Relaxed structures: AlB2N3

In AlB2N3, every Al atom was replaced by Sc, In or Sb. Each began in the structure of AlB2N3, and the atoms and the lattice relaxed within its symmetry.

SbB2N3 (Fmm2), unstable to distortion according to a learned potential, relaxed in rev-vdW-DF2 (VASP):
{"group": "Fmm2", "cell": {"a": 2.697, "b": 6.214, "c": 15.978}, "sites": [["B", "4a", 0, 0, 0.3504], ["B", "4a", 0, 0, 0.9849], ["N", "4a", 0, 0, 0.0743], ["N", "4a", 0, 0, 0.4421], ["N", "4a", 0, 0, 0.8102], ["Sb", "4a", 0, 0, 0.6714]]}

SbB2N3 (Fmm2), held on the lattice of AlB2N3, relaxed in rev-vdW-DF2 (VASP):
{"group": "Fmm2", "cell": {"a": 2.679, "b": 6.761, "c": 14.339}, "sites": [["B", "4a", 0, 0, 0.3476], ["B", "4a", 0, 0, 0.983], ["N", "4a", 0, 0, 0.0766], ["N", "4a", 0, 0, 0.4432], ["N", "4a", 0, 0, 0.8097], ["Sb", "4a", 0, 0, 0.6731]]}
